Crystal record: Y3Co7Ir2 (R-3m)

Y3Co7Ir2 was built from Y3Co7Ni2 (R-3m) by replacing Ni by Ir.

Method
The geometry is from PBEsol (our DFT code, 420 eV cutoff) under symmetry constraints. Single-point runs followed with BEEF-vdW (VASP). Values from the hybrid HSE06 (our DFT code) and the machine-learned potential SevenNet-0 follow a separate relaxation.

Computing times, on virtual CPUs of a shared AMD EPYC server
Method | k-points | One run
PBEsol (our DFT code) | 8×8×8 | 89 s on 2 CPUs
BEEF-vdW (VASP) | 8×8×8 | not given
HSE06 (our DFT code) | 8×8×8 | 2.3 min on 16 CPUs
SevenNet-0 | n/a | under 1 s on 1 CPU
PBEsol+DMFT (w2dynamics) | 8×8×8 | not given
One run is the wall time to compute the 12-atom cell from scratch, at fixed geometry with those k-points, plus any analysis of its bands, orbitals and charges, which differs between methods. DMFT's k-points and times are for primitive cells, which can have fewer atoms, and one run covers its bands and all the iterations of its loop.

HSE06 tends to make a metal's bands too wide and its moments too large, so a GGA is often nearer to measurement. BEEF-vdW is a GGA with nonlocal correlation for dispersion forces, fitted with surface chemistry in mind. The density of states is a broadened average over interpolated bands, and can be 20% or more from the value at the Fermi level itself. Bulk Y3Co7Ir2 was computed with parallel spins. At its relaxed geometry under PBEsol, one antiparallel start ends within 15 meV per magnetic atom, so the true order is left open.

Properties
Property | Method and value
Formation energy (eV/atom) | PBEsol gives −0.207, SevenNet-0 gives −0.248
Spin moment per atom (μB) | PBEsol gives 0.49, HSE06 gives 1.04, BEEF-vdW gives 0.57
Volume per atom (Å³) | PBEsol gives 14.49, SevenNet-0 gives 14.89
Density of states within 0.4 eV of E_F (states/eV per atom) | PBEsol gives 1.43, HSE06 gives 0.45, BEEF-vdW gives 1.38

It has no band gap in PBEsol, and the states at the Fermi level are mainly Co d. It has none in HSE06 either. Dynamical mean-field theory (PBEsol+DMFT in w2dynamics; U = 7.3 eV and J = 0.88 eV on Co d) describes the paramagnet at 600 K. Such results depend on U and J. The paramagnet is a Fermi liquid. It has a mass enhancement of 1.6 and no large unscreened d moment.

Stability
At 0 K, PBEsol finds it unstable against strain.

Structure
The crystal is trigonal (R-3m). Its primitive cell in POSCAR format:
Y3Co7Ir2
1.0
-4.9806 0 0
2.4903 -4.3133 0
2.4903 1.4378 8.0943
Co Ir Y
7 2 3
Direct
0 0.5 0.5
0.3303 0.418 0.7483
0.6697 0.582 0.2517
0.3303 0.9123 0.7483
0.6697 0.0877 0.2517
0.836 0.418 0.7483
0.164 0.582 0.2517
0.6633 0.3316 0.9949
0.3367 0.6684 0.0051
0 0 0
0.2796 0.1398 0.4194
0.7204 0.8602 0.5806